Relaxed structures: NaAgSe

In NaAgSe, every Ag atom was replaced by Cs or Au. Each began in the structure of NaAgSe, and the atoms and the lattice relaxed within its symmetry.

NaAuSe (P4/nmm), held on the lattice of NaAgSe, relaxed in PBEsol (VASP):
{"group": "P4/nmm", "origin": 2, "cell": {"a": 4.199, "c": 7.199}, "sites": [["Au", "2b", 0.25, 0.75, 0.5], ["Na", "2c", 0.25, 0.25, 0.8297], ["Se", "2c", 0.25, 0.25, 0.2456]]}
